Relaxed structures: Sn12GeSiO16

One point defect at a time was put into Sn12GeSiO16: O vacancy (site 6 of 8); Li interstitial. The perfect cell has 30 atoms. Its lattice was held, and the atoms relaxed.

A neutral O vacancy (site 6 of 8) in Sn12GeSiO16 (P3m1), 30-atom cell, relaxed in r2SCAN:
{"group": "P3m1", "cell": {"a": 7.388, "c": 11.959}, "sites": [["Ge", "1c", "2/3", "1/3", 0.0937], ["O", "1b", "1/3", "2/3", 0.7315], ["O", "1c", "2/3", "1/3", 0.2409], ["O", "1c", "2/3", "1/3", 0.6155], ["O", "3d", 0.0896, 0.5448, 0.5477], ["O", "3d", 0.1979, 0.3957, 0.9197], ["O", "3d", 0.3888, 0.1944, 0.422], ["O", "3d", 0.5381, 0.0761, 0.0405], ["Si", "1b", "1/3", "2/3", 0.594], ["Sn", "3d", 0.0157, 0.5078, 0.8492], ["Sn", "3d", 0.187, 0.3739, 0.0948], ["Sn", "3d", 0.347, 0.1735, 0.5947], ["Sn", "3d", 0.5066, 0.0132, 0.3551]]}

A neutral O vacancy (site 6 of 8) in Sn12GeSiO16 (P3m1), 30-atom cell, relaxed in PBEsol:
{"group": "P3m1", "cell": {"a": 7.33, "c": 11.903}, "sites": [["Ge", "1c", "2/3", "1/3", 0.0943], ["O", "1b", "1/3", "2/3", 0.7329], ["O", "1c", "2/3", "1/3", 0.2427], ["O", "1c", "2/3", "1/3", 0.6172], ["O", "3d", 0.0872, 0.5436, 0.5477], ["O", "3d", 0.1951, 0.3903, 0.9195], ["O", "3d", 0.3823, 0.1912, 0.4205], ["O", "3d", 0.537, 0.0739, 0.0406], ["Si", "1b", "1/3", "2/3", 0.5943], ["Sn", "3d", 0.013, 0.5065, 0.8483], ["Sn", "3d", 0.1859, 0.3718, 0.0965], ["Sn", "3d", 0.3436, 0.1718, 0.5951], ["Sn", "3d", 0.5051, 0.0102, 0.3537]]}

A neutral Li interstitial in Sn12GeSiO16 (P3m1), 30-atom cell, relaxed in r2SCAN:
{"group": "P3m1", "cell": {"a": 7.388, "c": 11.959}, "sites": [["Ge", "1c", "2/3", "1/3", 0.0955], ["Li", "1a", 0, 0, 0.3841], ["O", "1b", "1/3", "2/3", 0.1135], ["O", "1b", "1/3", "2/3", 0.7277], ["O", "1c", "2/3", "1/3", 0.2448], ["O", "1c", "2/3", "1/3", 0.5947], ["O", "3d", 0.0893, 0.5446, 0.5441], ["O", "3d", 0.196, 0.3921, 0.9128], ["O", "3d", 0.3536, 0.1768, 0.4156], ["O", "3d", 0.5369, 0.0738, 0.044], ["Si", "1b", "1/3", "2/3", 0.5898], ["Sn", "3d", 0.0153, 0.5076, 0.8426], ["Sn", "3d", 0.1742, 0.3483, 0.0857], ["Sn", "3d", 0.343, 0.1715, 0.5964], ["Sn", "3d", 0.5043, 0.0085, 0.3533]]}

A neutral Li interstitial in Sn12GeSiO16 (P3m1), 30-atom cell, relaxed in PBEsol:
{"group": "P3m1", "cell": {"a": 7.33, "c": 11.903}, "sites": [["Ge", "1c", "2/3", "1/3", 0.0963], ["Li", "1a", 0, 0, 0.3836], ["O", "1b", "1/3", "2/3", 0.1175], ["O", "1b", "1/3", "2/3", 0.7295], ["O", "1c", "2/3", "1/3", 0.2469], ["O", "1c", "2/3", "1/3", 0.5938], ["O", "3d", 0.0867, 0.5433, 0.5446], ["O", "3d", 0.1929, 0.3857, 0.9122], ["O", "3d", 0.3439, 0.172, 0.4138], ["O", "3d", 0.5357, 0.0714, 0.0439], ["Si", "1b", "1/3", "2/3", 0.5907], ["Sn", "3d", 0.0116, 0.5058, 0.8424], ["Sn", "3d", 0.1724, 0.3448, 0.087], ["Sn", "3d", 0.3397, 0.1699, 0.596], ["Sn", "3d", 0.5023, 0.0046, 0.3518]]}
